Relaxed structures: Sc2Ge2Te5

A uniaxial stress strained Sc2Ge2Te5 along [0001]. Positive strain is tensile. Indices refer to the conventional cell of the ordered crystal (P-3m1). The atoms and the rest of the lattice relaxed, so that the only stress is the imposed one.

Sc2Ge2Te5 (P-3m1), -1.2% uniaxial strain along [0001], relaxed in rev-vdW-DF2 (VASP):
{"group": "P-3m1", "cell": {"a": 4.179, "c": 16.855}, "sites": [["Ge", "2d", "1/3", "2/3", 0.1017], ["Sc", "2c", 0, 0, 0.3179], ["Te", "1a", 0, 0, 0], ["Te", "2d", "1/3", "2/3", 0.407], ["Te", "2d", "1/3", "2/3", 0.7937]]}

Sc2Ge2Te5 (P-3m1), -2.4% uniaxial strain along [0001], relaxed in rev-vdW-DF2 (VASP):
{"group": "P-3m1", "cell": {"a": 4.192, "c": 16.65}, "sites": [["Ge", "2d", "1/3", "2/3", 0.1019], ["Sc", "2c", 0, 0, 0.3188], ["Te", "1a", 0, 0, 0], ["Te", "2d", "1/3", "2/3", 0.4081], ["Te", "2d", "1/3", "2/3", 0.7931]]}

Sc2Ge2Te5 (P-3m1), -3.6% uniaxial strain along [0001], relaxed in rev-vdW-DF2 (VASP):
{"group": "P-3m1", "cell": {"a": 4.206, "c": 16.445}, "sites": [["Ge", "2d", "1/3", "2/3", 0.102], ["Sc", "2c", 0, 0, 0.3196], ["Te", "1a", 0, 0, 0], ["Te", "2d", "1/3", "2/3", 0.409], ["Te", "2d", "1/3", "2/3", 0.7926]]}

Sc2Ge2Te5 (P-3m1), -3.6% uniaxial strain along [0001], other dimensions held, relaxed in rev-vdW-DF2 (VASP):
{"group": "P-3m1", "cell": {"a": 4.169, "c": 16.445}, "sites": [["Ge", "2d", "1/3", "2/3", 0.1023], ["Sc", "2c", 0, 0, 0.32], ["Te", "1a", 0, 0, 0], ["Te", "2d", "1/3", "2/3", 0.4105], ["Te", "2d", "1/3", "2/3", 0.7923]]}
